Relaxed structures: CoMnN2

Films of CoMnN2 with (11-20) faces were cut to different thicknesses. Each has the bulk's composition, and bare surfaces. Indices refer to the conventional cell of the ordered crystal (R3m). On the cubic axes of the simpler crystal in which Mn and Co aren't told apart, (11-20) is of the type {110}. The in-plane lattice was held at the bulk's, and all atoms relaxed.

CoMnN2 (R3m), relaxed in PBEsol (VASP):
{"group": "R3m", "cell": {"a": 2.978, "c": 14.511}, "sites": [["Co", "3a", 0, 0, 0.6911], ["Mn", "3a", 0, 0, 0.186], ["N", "3a", 0, 0, 0.0657], ["N", "3a", 0, 0, 0.5618]]}

The (11-20) surface of CoMnN2 (R3m), 4.5 Å film, relaxed in PBEsol (VASP) (doubtful):
12
Lattice="5.1336 0 0 -1.7277 4.8604 0 0 0 15.9782" pbc="T T F"
N 0.091 2.767 6.381
N 3.478 0.304 6.45
Co -0.088 1.047 6.749
Mn 1.563 3.454 6.814
N 0.904 0.191 7.989
Mn 2.617 0.768 7.989
N 2.658 2.604 7.989
Co -0.757 3.23 7.989
Co -0.088 1.047 9.23
Mn 1.563 3.454 9.164
N 3.478 0.304 9.528
N 0.091 2.767 9.598

The (11-20) surface of CoMnN2 (R3m), 6.0 Å film, relaxed in PBEsol (VASP) (doubtful):
16
Lattice="5.1336 0 0 -1.7277 4.8604 0 0 0 17.4673" pbc="T T F"
N 0.132 2.711 6.437
N 3.423 0.291 6.454
Co -0.145 1.02 6.814
Mn 1.588 3.463 6.818
Mn 2.574 0.887 7.93
Co -0.773 3.298 7.923
N 0.93 0.259 8.002
N 2.612 2.697 8.066
N 3.476 0.266 9.401
Co 0.091 0.867 9.544
N 0.066 2.689 9.466
Mn 1.71 3.317 9.537
Mn 2.452 1.033 10.649
Co -1.008 3.45 10.653
N 0.996 0.281 11.03
N 2.559 2.721 11.014

The (11-20) surface of CoMnN2 (R3m), 7.4 Å film, relaxed in PBEsol (VASP) (doubtful):
20
Lattice="5.1336 0 0 -1.7277 4.8604 0 0 0 18.9563" pbc="T T F"
N 0.231 2.716 6.38
N 3.414 0.384 6.508
Co -0.123 1.032 6.819
Mn 1.59 3.545 6.91
Co -0.751 3.262 7.835
N 0.885 0.214 8.048
Mn 2.543 0.867 8.029
N 2.661 2.692 8.056
N 3.424 0.182 9.478
Co -0.006 0.965 9.478
N -0.073 2.776 9.478
Mn 1.603 3.214 9.478
N 0.885 0.214 10.909
Mn 2.543 0.867 10.927
N 2.661 2.692 10.9
Co -0.751 3.262 11.121
Mn 1.59 3.545 12.047
Co -0.123 1.032 12.137
N 3.414 0.384 12.448
N 0.231 2.716 12.577

The (11-20) surface of CoMnN2 (R3m), 8.9 Å film, relaxed in PBEsol (VASP) (doubtful):
24
Lattice="5.1336 0 0 -1.7277 4.8604 0 0 0 20.4454" pbc="T T F"
N 0.204 2.717 6.403
N 3.409 0.372 6.495
Co -0.132 1.032 6.817
Mn 1.571 3.548 6.919
Co -0.761 3.273 7.864
N 0.927 0.218 8.009
Mn 2.56 0.895 8.03
N 2.642 2.711 8.082
Co 0.036 0.954 9.433
N 3.447 0.201 9.458
N -0.033 2.774 9.486
Mn 1.641 3.244 9.535
Mn 2.505 0.814 10.91
N 0.831 0.344 10.96
N 2.583 2.631 10.987
Co -0.827 3.384 11.013
N 3.506 0.281 12.364
N 0.063 2.649 12.436
Mn 1.696 3.325 12.415
Co 0.103 0.842 12.582
Mn 2.435 1.118 13.526
Co -0.996 3.462 13.628
N 2.545 2.802 13.95
N 1.068 0.287 14.042
